Relaxed structures: ZnSnO3

Biaxial strain was applied to ZnSnO3 in the (0001) plane. Positive strain is tensile. The atoms and the rest of the lattice relaxed, so that the only stress is the imposed one.

ZnSnO3 (R32), +1.2% biaxial strain in the (0001) plane, relaxed in PBE (VASP):
{"group": "R32", "cell": {"a": 5.41, "c": 14.285}, "sites": [["O", "9d", 0, 0.3104, 0], ["O", "9e", 0, 0.7078, 0.5], ["Sn", "6c", 0, 0, 0.3955], ["Zn", "6c", 0, 0, 0.114]]}

ZnSnO3 (R32), +2.4% biaxial strain in the (0001) plane, relaxed in PBE (VASP):
{"group": "R32", "cell": {"a": 5.474, "c": 14.153}, "sites": [["O", "9d", 0, 0.3117, 0], ["O", "9e", 0, 0.7088, 0.5], ["Sn", "6c", 0, 0, 0.3947], ["Zn", "6c", 0, 0, 0.1149]]}

ZnSnO3 (R32), +2.4% biaxial strain in the (0001) plane, other dimensions held, relaxed in PBE (VASP):
{"group": "R32", "cell": {"a": 5.474, "c": 14.423}, "sites": [["O", "9d", 0, 0.3135, 0], ["O", "9e", 0, 0.7092, 0.5], ["Sn", "6c", 0, 0, 0.3956], ["Zn", "6c", 0, 0, 0.1149]]}
